Relaxed structures: NdCoO3

In NdCoO3, every Co atom was replaced by Ni, Ga or Ru. Each began in the structure of NdCoO3, and the atoms and the lattice relaxed within its symmetry.

NdCoO3 (Pm-3m), spin-polarized, unstable to distortion according to a learned potential, relaxed in PBE (VASP):
{"group": "Pm-3m", "cell": {"a": 3.789}, "sites": [["Co", "1b", 0.5, 0.5, 0.5], ["Nd", "1a", 0, 0, 0], ["O", "3c", 0, 0.5, 0.5]]}

NdNiO3 (Pm-3m), spin-polarized, unstable to distortion according to a learned potential, relaxed in PBE (VASP):
{"group": "Pm-3m", "cell": {"a": 3.788}, "sites": [["Nd", "1a", 0, 0, 0], ["Ni", "1b", 0.5, 0.5, 0.5], ["O", "3c", 0, 0.5, 0.5]]}

NdGaO3 (Pm-3m), spin-polarized, unstable to distortion according to a learned potential, relaxed in PBE (VASP):
{"group": "Pm-3m", "cell": {"a": 3.878}, "sites": [["Ga", "1b", 0.5, 0.5, 0.5], ["Nd", "1a", 0, 0, 0], ["O", "3c", 0, 0.5, 0.5]]}

NdRuO3 (Pm-3m), held on the lattice of NdCoO3, spin-polarized, relaxed in PBE (VASP):
{"group": "Pm-3m", "cell": {"a": 3.789}, "sites": [["Nd", "1a", 0, 0, 0], ["O", "3c", 0, 0.5, 0.5], ["Ru", "1b", 0.5, 0.5, 0.5]]}
